Crystal record: Rb2SnCl4I2 (I4/mmm)

The starting structure is a calculated one, made by putting other elements into a structure from the Materials Project or the Crystallography Open Database and relaxing it with the learned potential PET-OMat.

How was it computed?
The geometry is from r2SCAN (VASP, 450 eV cutoff) under symmetry constraints. Single-point runs followed with G0W0@r2SCAN (VASP).

Computing times, on virtual CPUs of a shared AMD EPYC server
Method | k-points | One run
r2SCAN (VASP) | 4×4×4 | 4.7 min on 1 CPU
revTPSS (VASP) | 4×4×4 | 3.2 min on 2 CPUs
OFR2 (VASP) | 4×4×4 | 1.8 min on 2 CPUs
HSE06 (VASP) | 3×3×3 | 2.3 min on 16 CPUs
DD-r2SCANH (VASP) | 3×3×3 | 2.4 min on 16 CPUs
G0W0@r2SCAN (VASP) | 3×3×3 | 15 min on 16 CPUs
evGW0@r2SCAN (VASP) | 2×2×2 | 12 min on 16 CPUs
One run is the wall time to compute the 9-atom cell from scratch, at fixed geometry with those k-points, plus any analysis of its bands, orbitals and charges, which differs between methods. One run of DD-r2SCANH (VASP) leaves out the run for its permittivity.

A machine-learned potential finds that this structure, once disturbed, distorts and gains at least 10 meV per atom. The G0W0@r2SCAN gap is rough, as its basis and k-mesh aren't fully converged. Spin-orbit coupling is left out of the properties listed below, though the crystal holds I. The formation energy's elemental references include the I2 molecule. Optical values are for the mean permittivity over polarisations, from direct transitions, broadened by 0.1 eV or more, and lack excitons, local fields and phonons. They have a k-mesh of their own, which can leave them a few per cent off. For G0W0@r2SCAN they come from the transitions of r2SCAN, all moved by the difference between the direct gaps, which can jump by a few tenths of an eV where that gap changes its k-point or its bands. The onset of absorption is not the band gap. In tests on known crystals, it was typically 23% too low in PBEsol and 8% too low in r2SCAN.

What does the calculation predict?
Property | Method and value
Band gap (eV) | r2SCAN gives 1.71, G0W0@r2SCAN gives 3.66
Formation energy (eV/atom) | r2SCAN gives −1.528
Volume per atom (Å³) | r2SCAN gives 34.72
Onset of strong absorption (10 per μm), in eV | G0W0@r2SCAN gives 4.83

In r2SCAN the gap is direct; the valence edge is mainly I p and Cl p; the conduction edge is mainly Sn s and Cl p. The self-consistent evGW0@r2SCAN in the program VASP gives a band gap of 3.94 eV. PBEsol+D3(BJ) in the program GPAW disagrees on the volume per atom, giving 30.93 Å³.

What is known of its stability?
At 0 K, PBEsol in the program VASP finds it unstable, with imaginary vibration at the zone centre (down to 34i cm⁻¹).

Where are the atoms?
The crystal is tetragonal (I4/mmm). Its primitive cell in extended XYZ format, in Å:
9
Lattice="-3.8392 3.8392 5.3007 3.8392 -3.8392 5.3007 3.8392 3.8392 -5.3007" pbc="T T T"
Cl 1.746 1.746 0
Cl 2.093 2.093 5.301
Cl 2.093 -2.093 5.301
Cl -2.093 2.093 5.301
Rb 0 3.839 2.65
Rb 3.839 0 2.65
Sn 0 0 0
I 0 0 2.826
I 0 0 7.775